Relaxed structures: Ga5AlAs6

In Ga5AlAs6, one As atom in 12 (site 3 of 4) was replaced by Si or S. All runs used one cell of 24 atoms, in which the atoms and the lattice relaxed.

Si substituting for As (site 3 of 4) in Ga5AlAs6 (R3), 1 in 12, relaxed in PBE:
24
Lattice="-3.4931 -6.0502 0 3.4931 -6.0502 0 0 -4.0335 13.4002" pbc="T T T"
Al 0 -8.067 0.003
Ga 0 -4.033 0.018
As 0 -12.1 2.49
As 0 -8.067 2.489
As 0 -4.033 2.512
Ga 1.154 -10.084 3.361
Ga -2.324 -8.058 3.361
Ga 1.169 -6.059 3.361
As 1.167 -10.084 5.847
As -2.33 -8.069 5.847
As 1.164 -6.048 5.847
Ga 0 -12.1 6.72
Ga 0 -8.067 6.718
Al 0 -4.033 6.725
As 0 -12.1 9.216
As 0 -8.067 9.214
Si 0 -4.033 9.169
Ga 1.236 -10.082 10.048
Ga -2.363 -8.13 10.048
Ga 1.127 -5.989 10.048
As 1.153 -10.085 12.545
As -2.324 -8.057 12.545
As 1.171 -6.059 12.545
Ga 0 -4.033 13.394

S substituting for As (site 3 of 4) in Ga5AlAs6 (R3), 1 in 12, relaxed in PBE:
24
Lattice="-3.5167 -6.0912 0 3.5167 -6.0912 0 0 -4.0608 13.2753" pbc="T T T"
Ga 0 -12.182 0.037
As 0 -12.182 2.527
As 0 -8.122 2.482
As 0 -4.061 2.468
Ga 1.187 -10.144 3.317
Ga -2.345 -8.138 3.317
Ga 1.158 -6.082 3.317
As 1.2 -10.149 5.826
As -2.355 -8.147 5.826
As 1.156 -6.069 5.826
Ga 0 -12.182 6.588
Ga 0 -8.122 6.601
Al 0 -4.061 6.693
As 0 -12.182 9.075
As 0 -8.122 9.087
S 0 -4.061 9.097
Ga 1.141 -10.155 9.961
Ga -2.331 -8.093 9.961
Ga 1.19 -6.117 9.961
As 1.187 -10.16 12.445
As -2.359 -8.131 12.445
As 1.172 -6.074 12.445
Al 0 -12.182 13.265
Ga 0 -8.122 13.251
